Relaxed structures: TiTaC2

In TiTaC2, every Ta atom was replaced by V or W. Each began in the structure of TiTaC2, and the atoms and the lattice relaxed within its symmetry.

TiVC2 (R-3m), relaxed in PBE (VASP):
{"group": "R-3m", "cell": {"a": 3.001, "c": 29.394}, "sites": [["C", "3a", 0, 0, 0], ["C", "3b", 0, 0, 0.5], ["C", "6c", 0, 0, 0.2471], ["Ti", "6c", 0, 0, 0.3764], ["V", "6c", 0, 0, 0.1269]]}

TiWC2 (R-3m), relaxed in PBE (VASP):
{"group": "R-3m", "cell": {"a": 3.068, "c": 30.405}, "sites": [["C", "3a", 0, 0, 0], ["C", "3b", 0, 0, 0.5], ["C", "6c", 0, 0, 0.2508], ["Ti", "6c", 0, 0, 0.3746], ["W", "6c", 0, 0, 0.1232]]}

TiVC2 (R-3m), held on the lattice of TiTaC2, relaxed in PBE (VASP):
{"group": "R-3m", "cell": {"a": 3.125, "c": 30.485}, "sites": [["C", "3a", 0, 0, 0], ["C", "3b", 0, 0, 0.5], ["C", "6c", 0, 0, 0.247], ["Ti", "6c", 0, 0, 0.3765], ["V", "6c", 0, 0, 0.1272]]}
